Relaxed structures: Rb2SBr4

In Rb2SBr4, every Br atom was replaced by Cl or I. Each began in the structure of Rb2SBr4, and the atoms and the lattice relaxed within its symmetry.

Rb2SBr4 (I4/mmm), relaxed in AM05 (VASP):
{"group": "I4/mmm", "cell": {"a": 7.675, "c": 9.333}, "sites": [["Br", "8h", 0.2306, 0.2306, 0], ["Rb", "4d", 0, 0.5, 0.25], ["S", "2a", 0, 0, 0]]}

Rb2SBr4 (I4/mmm), relaxed in rSCAN (GPAW):
{"group": "I4/mmm", "cell": {"a": 7.589, "c": 9.17}, "sites": [["Br", "8h", 0.2354, 0.2354, 0], ["Rb", "4d", 0, 0.5, 0.25], ["S", "2a", 0, 0, 0]]}

Rb2SBr4 (I4/mmm), relaxed in HSEsol (VASP):
{"group": "I4/mmm", "cell": {"a": 7.502, "c": 9.101}, "sites": [["Br", "8h", 0.2337, 0.2337, 0], ["Rb", "4d", 0, 0.5, 0.25], ["S", "2a", 0, 0, 0]]}

Rb2SCl4 (I4/mmm), relaxed in PBEsol (GPAW):
{"group": "I4/mmm", "cell": {"a": 7.105, "c": 8.708}, "sites": [["Cl", "8h", 0.2336, 0.2336, 0], ["Rb", "4d", 0, 0.5, 0.25], ["S", "2a", 0, 0, 0]]}

Rb2SCl4 (I4/mmm), relaxed in r2SCAN (VASP):
{"group": "I4/mmm", "cell": {"a": 7.204, "c": 8.789}, "sites": [["Cl", "8h", 0.2322, 0.2322, 0], ["Rb", "4d", 0, 0.5, 0.25], ["S", "2a", 0, 0, 0]]}

Rb2SCl4 (I4/mmm), relaxed in rSCAN (GPAW):
{"group": "I4/mmm", "cell": {"a": 7.192, "c": 8.762}, "sites": [["Cl", "8h", 0.2325, 0.2325, 0], ["Rb", "4d", 0, 0.5, 0.25], ["S", "2a", 0, 0, 0]]}

Rb2SCl4 (I4/mmm), relaxed in AM05 (SIESTA):
{"group": "I4/mmm", "cell": {"a": 7.302, "c": 8.962}, "sites": [["Cl", "8h", 0.2295, 0.2295, 0], ["Rb", "4d", 0, 0.5, 0.25], ["S", "2a", 0, 0, 0]]}

Rb2SI4 (I4/mmm), relaxed in PBEsol (GPAW):
{"group": "I4/mmm", "cell": {"a": 8.001, "c": 9.668}, "sites": [["I", "8h", 0.2392, 0.2392, 0], ["Rb", "4d", 0, 0.5, 0.25], ["S", "2a", 0, 0, 0]]}

Rb2SI4 (I4/mmm), relaxed in r2SCAN (VASP):
{"group": "I4/mmm", "cell": {"a": 8.187, "c": 9.741}, "sites": [["I", "8h", 0.2361, 0.2361, 0], ["Rb", "4d", 0, 0.5, 0.25], ["S", "2a", 0, 0, 0]]}

Rb2SI4 (I4/mmm), relaxed in AM05 (VASP):
{"group": "I4/mmm", "cell": {"a": 8.217, "c": 9.923}, "sites": [["I", "8h", 0.2325, 0.2325, 0], ["Rb", "4d", 0, 0.5, 0.25], ["S", "2a", 0, 0, 0]]}

Rb2SI4 (I4/mmm), relaxed in rSCAN (GPAW):
{"group": "I4/mmm", "cell": {"a": 8.196, "c": 9.749}, "sites": [["I", "8h", 0.2362, 0.2362, 0], ["Rb", "4d", 0, 0.5, 0.25], ["S", "2a", 0, 0, 0]]}

Rb2SI4 (I4/mmm), relaxed in HSEsol (VASP):
{"group": "I4/mmm", "cell": {"a": 8.042, "c": 9.659}, "sites": [["I", "8h", 0.2356, 0.2356, 0], ["Rb", "4d", 0, 0.5, 0.25], ["S", "2a", 0, 0, 0]]}

Rb2SI4 (I4/mmm), held on the lattice of Rb2SBr4, relaxed in HSE06 (VASP):
{"group": "I4/mmm", "cell": {"a": 7.678, "c": 9.282}, "sites": [["I", "8h", 0.2462, 0.2462, 0], ["Rb", "4d", 0, 0.5, 0.25], ["S", "2a", 0, 0, 0]]}

Rb2SI4 (I4/mmm), held on the lattice of Rb2SBr4, relaxed in PBEsol (GPAW):
{"group": "I4/mmm", "cell": {"a": 7.474, "c": 9.129}, "sites": [["I", "8h", 0.247, 0.247, 0.5], ["Rb", "4d", 0, 0.5, 0.25], ["S", "2a", 0, 0, 0]]}

Rb2SI4 (I4/mmm), held on the lattice of Rb2SBr4, relaxed in r2SCAN (VASP):
{"group": "I4/mmm", "cell": {"a": 7.59, "c": 9.178}, "sites": [["I", "8h", 0.2491, 0.2491, 0.5], ["Rb", "4d", 0, 0.5, 0.25], ["S", "2a", 0, 0, 0]]}

Rb2SI4 (I4/mmm), held on the lattice of Rb2SBr4, relaxed in rSCAN (GPAW):
{"group": "I4/mmm", "cell": {"a": 7.589, "c": 9.171}, "sites": [["I", "8h", 0.2487, 0.2487, 0.5], ["Rb", "4d", 0, 0.5, 0.25], ["S", "2a", 0, 0, 0]]}

Rb2SI4 (I4/mmm), held on the lattice of Rb2SBr4, relaxed in AM05 (SIESTA):
{"group": "I4/mmm", "cell": {"a": 7.652, "c": 9.371}, "sites": [["I", "8h", 0.25, 0.25, 0.5], ["Rb", "4d", 0, 0.5, 0.25], ["S", "2a", 0, 0, 0]]}
